Relaxed structures: TaNb2WC4

Biaxial strain was applied to TaNb2WC4 in the (001) plane. Positive strain is tensile. Indices refer to the conventional cell of the ordered crystal (Pmm2). The atoms and the rest of the lattice relaxed, so that the only stress is the imposed one.

TaNb2WC4 (Pmm2), relaxed in PBEsol (GPAW):
{"group": "Pmm2", "cell": {"a": 2.849, "b": 2.984, "c": 10.378}, "sites": [["C", "1a", 0, 0, 0.3404], ["C", "1a", 0, 0, 0.8316], ["C", "1b", 0, 0.5, 0.0845], ["C", "1b", 0, 0.5, 0.5778], ["Nb", "1c", 0.5, 0, 0.0001], ["Nb", "1d", 0.5, 0.5, 0.2543], ["Ta", "1d", 0.5, 0.5, 0.7458], ["W", "1c", 0.5, 0, 0.4989]]}

TaNb2WC4 (Pmm2), +1.5% biaxial strain in the (001) plane, relaxed in PBEsol (GPAW):
{"group": "Pmm2", "cell": {"a": 2.892, "b": 3.029, "c": 10.286}, "sites": [["C", "1a", 0, 0, 0.3401], ["C", "1a", 0, 0, 0.8311], ["C", "1b", 0, 0.5, 0.084], ["C", "1b", 0, 0.5, 0.5773], ["Nb", "1c", 0.5, 0, 0.0005], ["Nb", "1d", 0.5, 0.5, 0.2549], ["Ta", "1d", 0.5, 0.5, 0.746], ["W", "1c", 0.5, 0, 0.4995]]}

TaNb2WC4 (Pmm2), +3% biaxial strain in the (001) plane, relaxed in PBEsol (GPAW):
{"group": "Pmm2", "cell": {"a": 2.935, "b": 3.074, "c": 10.187}, "sites": [["C", "1a", 0, 0, 0.3398], ["C", "1a", 0, 0, 0.8306], ["C", "1b", 0, 0.5, 0.0836], ["C", "1b", 0, 0.5, 0.5768], ["Nb", "1c", 0.5, 0, 0.0008], ["Nb", "1d", 0.5, 0.5, 0.2553], ["Ta", "1d", 0.5, 0.5, 0.7463], ["W", "1c", 0.5, 0, 0.5001]]}

TaNb2WC4 (Pmm2), +4.5% biaxial strain in the (001) plane, relaxed in PBEsol (GPAW):
{"group": "Pmm2", "cell": {"a": 2.978, "b": 3.118, "c": 10.077}, "sites": [["C", "1a", 0, 0, 0.3394], ["C", "1a", 0, 0, 0.8302], ["C", "1b", 0, 0.5, 0.0833], ["C", "1b", 0, 0.5, 0.5765], ["Nb", "1c", 0.5, 0, 0.0012], ["Nb", "1d", 0.5, 0.5, 0.2556], ["Ta", "1d", 0.5, 0.5, 0.7468], ["W", "1c", 0.5, 0, 0.5004]]}

TaNb2WC4 (Pmm2), +4.5% biaxial strain in the (001) plane, other dimensions held, relaxed in PBEsol (GPAW):
{"group": "Pmm2", "cell": {"a": 2.978, "b": 3.118, "c": 10.378}, "sites": [["C", "1a", 0, 0, 0.3408], ["C", "1a", 0, 0, 0.8306], ["C", "1b", 0, 0.5, 0.0838], ["C", "1b", 0, 0.5, 0.5769], ["Nb", "1c", 0.5, 0, 0.0005], ["Nb", "1d", 0.5, 0.5, 0.256], ["Ta", "1d", 0.5, 0.5, 0.7451], ["W", "1c", 0.5, 0, 0.4997]]}
